Computed properties of Hf2NbMoC4 (R3m)

The starting structure is that of Zr2NbMoC4 (R3m), with Zr replaced by Hf.

How was it computed?
The geometry is from PBE (VASP, 520 eV cutoff) under symmetry constraints. Values from the machine-learned potential PET-OMat-S follow a separate relaxation.

Computing times, on virtual CPUs of a shared server
Method | k-points | One run
PBE (VASP) | 13×13×13 | 4.2 min on 2 CPUs
MS2 (VASP) | 13×13×13 | 4.4 min on 12 CPUs
PET-OMat-S | n/a | under 1 s on 1 CPU
One run is the wall time to compute the 8-atom cell from scratch, at fixed geometry with those k-points, plus any analysis of its bands, orbitals and charges, which differs between methods.

The density of states is a broadened average over interpolated bands, and can be 20% or more from the value at the Fermi level itself. The formation energy's elemental references include diamond-cubic C.

Where are the atoms?
Trigonal, R3m (No. 160, hexagonal axes), with a = 3.215 Å, c = 31.181 Å
C 3a (0, 0, 0.2506), 3a (0, 0, 0.4970), 3a (0, 0, 0.0038), 3a (0, 0, 0.7486)
Nb 3a (0, 0, 0.1216)
Mo 3a (0, 0, 0.3770)
Hf 3a (0, 0, 0.8739), 3a (0, 0, 0.6274)

What does the calculation predict?
Method | Formation energy (eV/atom) | Volume per atom (Å³) | Bulk modulus (GPa) | Density of states at E_F (states/eV per atom)
PBE | −0.647 | 11.63 | n/a | 0.32
PET-OMat-S | −0.635 | 11.66 | 267 | n/a

It has no band gap in PBE, and the states at the Fermi level are mainly Mo d, Nb d and C p.

What is known of its stability?
At 0 K, PET-OMat-S finds it unstable, with imaginary vibration in a supercell of 32 atoms (down to 94i cm⁻¹).